Relaxed structures: BaCe2ZnS5

In BaCe2ZnS5, one S atom in 20 (4-fold site) was replaced by P or Se. All runs used one cell of 36 atoms, in which the atoms and the lattice relaxed.

BaCe2ZnS5 (I4/mcm), spin-polarized, relaxed in PBEsol:
{"group": "I4/mcm", "cell": {"a": 7.718, "c": 13.501}, "sites": [["Ba", "4a", 0, 0, 0.25], ["Ce", "8h", 0.1575, 0.3425, 0], ["S", "4c", 0, 0, 0], ["S", "16l", 0.1519, 0.3481, 0.3656], ["Zn", "4b", 0, 0.5, 0.25]]}

P substituting for S (4-fold site) in BaCe2ZnS5 (I4/mcm), 1 in 20, spin-polarized, relaxed in PBEsol:
{"group": "C2/m", "cell": {"a": 10.911, "b": 13.501, "c": 10.911, "beta": 90.0}, "sites": [["Ba", "4g", 0, 0.2502, 0], ["Ba", "4h", 0, 0.2491, 0.5], ["Ce", "4i", 0.0916, 0.5, 0.7503], ["Ce", "4i", 0.0917, 0, 0.2455], ["Ce", "4i", 0.2456, 0, 0.9084], ["Ce", "4i", 0.2498, 0, 0.5917], ["P", "2a", 0, 0, 0], ["S", "2b", 0, 0.5, 0], ["S", "2c", 0, 0, 0.5], ["S", "2d", 0, 0.5, 0.5], ["S", "8j", 0.098, 0.1343, 0.7479], ["S", "8j", 0.099, 0.366, 0.2504], ["S", "8j", 0.2481, 0.3655, 0.9019], ["S", "8j", 0.2498, 0.3662, 0.5989], ["Zn", "8j", 0.2497, 0.25, 0.7502]]}

Se substituting for S (4-fold site) in BaCe2ZnS5 (I4/mcm), 1 in 20, spin-polarized, relaxed in PBEsol:
{"group": "C2/m", "cell": {"a": 10.959, "b": 13.485, "c": 10.958, "beta": 90.0}, "sites": [["Ba", "4g", 0, 0.251, 0], ["Ba", "4h", 0, 0.2504, 0.5], ["Ce", "4i", 0.0929, 0.5, 0.7494], ["Ce", "4i", 0.0933, 0, 0.2557], ["Ce", "4i", 0.2447, 0.5, 0.0932], ["Ce", "4i", 0.2497, 0.5, 0.407], ["S", "2b", 0, 0.5, 0], ["S", "2c", 0, 0, 0.5], ["S", "2d", 0, 0.5, 0.5], ["S", "8j", 0.0974, 0.3651, 0.2501], ["S", "8j", 0.0993, 0.1337, 0.7489], ["S", "8j", 0.2489, 0.3661, 0.9005], ["S", "8j", 0.2498, 0.3653, 0.5972], ["Se", "2a", 0, 0, 0], ["Zn", "8j", 0.2497, 0.25, 0.7496]]}
